Computed properties of Mg3Zn2CdS3Se3 (P31m)

This crystal was built from MgZnSSe (P3m1; itself made from ZnSe by substitution) by replacing 33.3% of the Zn by Cd in an ordered pattern.

Method
We optimised the atoms and lattice with plane-wave PBEsol in our DFT code, keeping the symmetry. We then ran the hybrid HSE06@PBE (GPAW) on the result. For comparison we relaxed it with the machine-learned potential SevenNet-0.

Computing times, on virtual CPUs of a shared Intel Xeon (Granite Rapids) server
Method | k-points | One run
PBEsol (our DFT code) | 4×4×4 | 83 s on 1 CPU
r2SCAN+D3(BJ)-ATM (our DFT code) | 4×4×4 | 1.7 min on 2 CPUs
HSE06@PBE (GPAW) | 2×2×2 | not given
SevenNet-0 | n/a | under 1 s on 1 CPU
One run is the wall time to compute the 12-atom cell from scratch, at fixed geometry with those k-points, plus any analysis of its bands, orbitals and charges, which differs between methods.

The formation energy's elemental references include the S8 molecule.

Properties
Band gap (eV): PBEsol gives 1.74, HSE06@PBE gives 2.83
Formation energy (eV/atom): PBEsol gives −1.017, SevenNet-0 gives −1.033
Volume per atom (Å³): PBEsol gives 23.39, SevenNet-0 gives 24.33
Mean static permittivity: PBEsol gives 8.5
Bulk modulus (GPa): PBEsol gives 58, SevenNet-0 gives 50

In PBEsol the gap is direct in this ordered cell; the valence edge is mainly Se p.

Stability
At 0 K, PBEsol finds no imaginary vibration at the zone centre. Its PBEsol energy of mixing from MgZnSSe and MgCdSSe in the P3m1 structure is −5 meV/atom.

Structure
The crystal is trigonal (P31m). Its primitive cell in POSCAR format:
Mg3Zn2CdS3Se3
1.0
0 0 6.5553
0 7.0308 0
-6.0889 -3.5154 0
Mg S Cd Zn Se
3 3 1 2 3
Direct
0.4843 0.9959 0.6626
0.4843 0.3333 0.3374
0.4843 0.6707 0
0.3928 0.3333 0
0.3672 0.6667 0.6667
0.3672 0 0.3333
0.0056 0.3333 0
0.0133 0.6667 0.6667
0.0133 0 0.3333
0.8793 0.9794 0.6461
0.8793 0.3333 0.3539
0.8793 0.6873 0